Relaxed structures: BP

In BP, a fraction x of the B atoms was replaced by Al. Every composition used one cell of 12 atoms with 6 of these sites, and the atoms and the lattice relaxed.

AlB2P3 (Cmc21), relaxed in PBE:
{"group": "Cmc2_1", "cell": {"a": 10.32, "b": 5.953, "c": 5.617}, "sites": [["Al", "4a", 0, 0.3329, 0.5031], ["B", "8b", 0.1731, 0.154, 0.0003], ["P", "4a", 0, 0.2796, 0.0899], ["P", "8b", 0.189, 0.1521, 0.6407]]}

AlBP2 (Cm), relaxed in PBE:
{"group": "Cm", "cell": {"a": 6.159, "b": 10.648, "c": 5.816, "beta": 90.16}, "sites": [["Al", "2a", 0.1673, 0.5, 0.9974], ["Al", "4b", 0.0025, 0.3277, 0.5006], ["B", "2a", 0.0212, 0, 0.4962], ["B", "4b", 0.1533, 0.1603, 0.0008], ["P", "2a", 0.0369, 0, 0.8524], ["P", "2a", 0.2154, 0.5, 0.4018], ["P", "4b", 0.1558, 0.1463, 0.3469], ["P", "4b", 0.4679, 0.1893, 0.9028]]}

Al5BP6 (P31m), relaxed in PBE:
{"group": "P31m", "cell": {"a": 6.536, "c": 6.202}, "sites": [["Al", "2b", "1/3", "2/3", 0.9995], ["Al", "3c", 0, 0.3191, 0.4997], ["B", "1a", 0, 0, 0.0018], ["P", "1a", 0, 0, 0.6748], ["P", "2b", "1/3", "2/3", 0.6165], ["P", "3c", 0, 0.2916, 0.1141]]}
